Relaxed structures: CuAlO2

In CuAlO2, every Al atom was replaced by Au or Tl. Each began in the structure of CuAlO2, and the atoms and the lattice relaxed within its symmetry.

CuAlO2 (R-3m), relaxed in rev-vdW-DF2 (VASP):
{"group": "R-3m", "cell": {"a": 2.863, "c": 17.046}, "sites": [["Al", "3b", 0, 0, 0.5], ["Cu", "3a", 0, 0, 0], ["O", "6c", 0, 0, 0.1099]]}

CuAuO2 (R-3m), unstable to distortion according to a learned potential, relaxed in rev-vdW-DF2 (VASP):
{"group": "R-3m", "cell": {"a": 3.499, "c": 16.311}, "sites": [["Au", "3b", 0, 0, 0.5], ["Cu", "3a", 0, 0, 0], ["O", "6c", 0, 0, 0.1106]]}

CuTlO2 (R-3m), relaxed in PBEsol (our DFT code):
{"group": "R-3m", "cell": {"a": 3.483, "c": 17.441}, "sites": [["Cu", "3a", 0, 0, 0], ["O", "6c", 0, 0, 0.1028], ["Tl", "3b", 0, 0, 0.5]]}

CuTlO2 (R-3m), relaxed in rev-vdW-DF2 (VASP):
{"group": "R-3m", "cell": {"a": 3.506, "c": 17.685}, "sites": [["Cu", "3a", 0, 0, 0], ["O", "6c", 0, 0, 0.1027], ["Tl", "3b", 0, 0, 0.5]]}

CuTlO2 (R-3m), relaxed in HISS (our DFT code):
{"group": "R-3m", "cell": {"a": 3.425, "c": 17.399}, "sites": [["Cu", "3a", 0, 0, 0], ["O", "6c", 0, 0, 0.1049], ["Tl", "3b", 0, 0, 0.5]]}

CuTlO2 (R-3m), relaxed in HSE06 (our DFT code):
{"group": "R-3m", "cell": {"a": 3.457, "c": 17.473}, "sites": [["Cu", "3a", 0, 0, 0], ["O", "6c", 0, 0, 0.1046], ["Tl", "3b", 0, 0, 0.5]]}

CuTlO2 (R-3m), relaxed in LDA (CP2K):
{"group": "R-3m", "cell": {"a": 3.47, "c": 17.399}, "sites": [["Cu", "3a", 0, 0, 0], ["O", "6c", 0, 0, 0.103], ["Tl", "3b", 0, 0, 0.5]]}
